Relaxed structures: HfSnSe4

Films of HfSnSe4 with (001) faces were cut to different thicknesses. Each has the bulk's composition, and bare surfaces. Indices refer to the conventional cell of the ordered crystal (I41/a). The in-plane lattice was held at the bulk's, and all atoms relaxed.

The (001) surface of HfSnSe4 (I41/a), 3.4 Å film, relaxed in PBEsol (VASP):
6
Lattice="6.4582 0 0 0 6.4582 0 0 0 15.5891" pbc="T T F"
Se 4.889 1.664 6.488
Se 1.57 4.795 6.488
Sn 3.229 0 7.795
Hf 0 3.229 7.795
Se 1.566 1.66 9.101
Se 4.893 4.799 9.101

The (001) surface of HfSnSe4 (I41/a), 6.9 Å film, relaxed in PBEsol (VASP):
12
Lattice="6.4582 0 0 0 6.4582 0 0 0 19.0251" pbc="T T F"
Se 5.154 1.587 6.452
Se 1.304 4.871 6.452
Sn 3.229 0 7.546
Hf 0 3.229 7.988
Se 1.918 1.743 9.019
Se 4.54 4.715 9.019
Se 5.147 1.743 10.006
Se 1.311 4.715 10.006
Hf 3.229 3.229 11.037
Sn 0 0 11.48
Se 1.925 1.587 12.573
Se 4.534 4.871 12.573

The (001) surface of HfSnSe4 (I41/a), 10.3 Å film, relaxed in PBEsol (VASP):
18
Lattice="6.4582 0 0 0 6.4582 0 0 0 22.4611" pbc="T T F"
Se 5.102 1.572 6.425
Se 1.356 4.886 6.425
Sn 3.229 0 7.573
Hf 0 3.229 7.911
Se 1.891 1.731 9.04
Se 4.567 4.727 9.04
Se 5.169 1.921 9.994
Se 1.29 4.538 9.994
Sn 0 0 11.231
Hf 3.229 3.229 11.231
Se 1.921 1.29 12.467
Se 4.538 5.169 12.467
Se 4.727 1.891 13.421
Se 1.731 4.567 13.421
Hf 3.229 0 14.55
Sn 0 3.229 14.888
Se 1.572 1.356 16.036
Se 4.886 5.102 16.036

The (001) surface of HfSnSe4 (I41/a), 13.7 Å film, relaxed in PBEsol (VASP):
24
Lattice="6.4582 0 0 0 6.4582 0 0 0 25.897" pbc="T T F"
Se 5.102 1.579 6.425
Se 1.356 4.879 6.425
Sn 3.229 0 7.568
Hf 0 3.229 7.915
Se 1.893 1.723 9.049
Se 4.566 4.735 9.049
Se 5.177 1.92 9.989
Se 1.281 4.539 9.989
Sn 0 0 11.22
Hf 3.229 3.229 11.212
Se 1.885 1.295 12.512
Se 4.573 5.163 12.512
Se 4.573 1.934 13.385
Se 1.885 4.524 13.385
Hf 3.229 0 14.685
Sn 0 3.229 14.677
Se 1.281 1.309 15.908
Se 5.177 5.149 15.908
Se 4.566 1.506 16.848
Se 1.893 4.952 16.848
Hf 0 0 17.982
Sn 3.229 3.229 18.329
Se 1.356 1.65 19.472
Se 5.102 4.808 19.472
